Relaxed structures: HfZr3O8

Biaxial strain was applied to HfZr3O8 in the (110) plane. Positive strain is tensile. Indices refer to the conventional cell of the ordered crystal (I-42m). On the tetragonal axes of the simpler crystal in which Hf and Zr aren't told apart, (110) is of the type {100}. The atoms and the rest of the lattice relaxed, so that the only stress is the imposed one.

HfZr3O8 (I-42m), -1.5% biaxial strain in the (110) plane, relaxed in PBEsol:
{"group": "Fmm2", "cell": {"a": 7.053, "b": 7.247, "c": 10.194}, "sites": [["Hf", "4a", 0, 0, 0.9986], ["O", "8c", 0, 0.2494, 0.8978], ["O", "8c", 0, 0.2495, 0.6456], ["O", "8d", 0.2486, 0, 0.1039], ["O", "8d", 0.2492, 0, 0.8528], ["Zr", "4a", 0, 0, 0.4997], ["Zr", "8b", 0.25, 0.25, 0.2507]]}

HfZr3O8 (I-42m), -0.75% biaxial strain in the (110) plane, relaxed in PBEsol:
{"group": "Fmm2", "cell": {"a": 7.107, "b": 7.203, "c": 10.271}, "sites": [["Hf", "4a", 0, 0, 0.9992], ["O", "8c", 0, 0.2494, 0.8988], ["O", "8c", 0, 0.25, 0.6475], ["O", "8d", 0.2489, 0, 0.102], ["O", "8d", 0.2493, 0, 0.8518], ["Zr", "4a", 0, 0, 0.4999], ["Zr", "8b", 0.25, 0.25, 0.2504]]}

HfZr3O8 (I-42m), +0.75% biaxial strain in the (110) plane, relaxed in PBEsol:
{"group": "Fmm2", "cell": {"a": 7.118, "b": 7.214, "c": 10.427}, "sites": [["Hf", "4a", 0, 0, 0.9989], ["O", "8c", 0, 0.2494, 0.6502], ["O", "8c", 0, 0.2494, 0.9014], ["O", "8d", 0.2486, 0, 0.0993], ["O", "8d", 0.2493, 0, 0.8492], ["Zr", "4a", 0, 0, 0.5], ["Zr", "8b", 0.25, 0.25, 0.2505]]}

HfZr3O8 (I-42m), +1.5% biaxial strain in the (110) plane, relaxed in PBEsol:
{"group": "Fmm2", "cell": {"a": 7.076, "b": 7.268, "c": 10.504}, "sites": [["Hf", "4a", 0, 0, 0.0033], ["O", "8c", 0, 0.2462, 0.3486], ["O", "8c", 0, 0.2499, 0.5971], ["O", "8d", 0.2468, 0, 0.9018], ["O", "8d", 0.2488, 0, 0.1522], ["Zr", "4a", 0, 0, 0.4993], ["Zr", "8b", 0.25, 0.25, 0.249]]}

HfZr3O8 (I-42m), +1.5% biaxial strain in the (110) plane, other dimensions held, relaxed in PBEsol:
{"group": "Fmm2", "cell": {"a": 7.16, "b": 7.268, "c": 10.504}, "sites": [["Hf", "4a", 0, 0, 0.0019], ["O", "8c", 0, 0.2482, 0.3475], ["O", "8c", 0, 0.2497, 0.0966], ["O", "8d", 0.248, 0, 0.9029], ["O", "8d", 0.2489, 0, 0.1528], ["Zr", "4a", 0, 0, 0.4997], ["Zr", "8b", 0.25, 0.25, 0.2494]]}
